Co2Ag5Al (P4mm)

Co2Ag5Al was derived from Co2Cu5Al (Pmm2; itself made from Cu by substitution) by replacing Cu by Ag.

We optimised the atoms and lattice with plane-wave r2SCAN in VASP, keeping the symmetry. We then ran BEEF-vdW (VASP) on the result. For comparison we relaxed it with PBEsol (GPAW) and the machine-learned potential MACE-MPA-0.

Computing times, on virtual CPUs of a shared Intel Xeon server
Method | k-points | One run
r2SCAN (VASP) | 15×11×4 | not given
r2SCAN (GPAW) | 15×11×4 | 25 min on 8 CPUs
PBEsol (GPAW) | 15×11×4 | 9.7 min on 8 CPUs
BEEF-vdW (VASP) | 15×11×4 | not given
MACE-MPA-0 | n/a | under 1 s on 1 CPU
PBEsol+DMFT (w2dynamics) | 12×12×2 | not given
One run is the wall time to compute the 8-atom cell from scratch, at fixed geometry with those k-points, plus any analysis of its bands, orbitals and charges, which differs between methods. DMFT's k-points and times are for primitive cells, which can have fewer atoms, and one run covers its bands and all the iterations of its loop.

The cell's proportions changed by 84% as it relaxed. A machine-learned potential finds that this structure, once disturbed, distorts and gains at least 9 meV per atom. r2SCAN tends to overstate a metal's moments. BEEF-vdW is a GGA with nonlocal correlation for dispersion forces, fitted with surface chemistry in mind. The density of states is a broadened average over interpolated bands, and can be 20% or more from the value at the Fermi level itself. The spins were started parallel, and another order may lie lower.

The crystal is tetragonal (P4mm). Its primitive cell in extended XYZ format, in Å:
8
Lattice="2.8491 0 0 0 2.8491 0 0 0 15.1056" pbc="T T T"
Al 1.425 1.425 5.916
Co 0 0 7.201
Co 1.425 1.425 2.105
Ag 0 0 0.255
Ag 1.425 1.425 13.236
Ag 0 0 11.13
Ag 1.425 1.425 9.032
Ag 0 0 3.995

Property | r2SCAN | PBEsol | MACE-MPA-0 | BEEF-vdW
Formation energy (eV/atom) | 0.127 | 0.107 | 0.107 | n/a
Spin moment per atom (μB) | 0.36 | 0.22 | n/a | 0.22
Volume per atom (Å³) | 15.33 | 14.75 | 15.62 | n/a
Bulk modulus (GPa) | n/a | n/a | 102 | n/a
Density of states within 0.4 eV of E_F (states/eV per atom) | 0.50 | 0.76 | n/a | 0.71

It has no band gap in r2SCAN, and the states at the Fermi level are mainly Co d. Dynamical mean-field theory (PBEsol+DMFT in w2dynamics; U = 7.3 eV and J = 0.88 eV on Co d) describes the paramagnet at 600 K. Such results depend on U and J. The paramagnet is a metal whose carriers scatter off the localised d electrons of Co, so no mass enhancement is given. It has unscreened d moments of up to 1.9 μB.

At 0 K, MACE-MPA-0 finds it unstable, with imaginary vibration in a supercell of 32 atoms (down to 95i cm⁻¹). In r2SCAN it is unstable against its elements.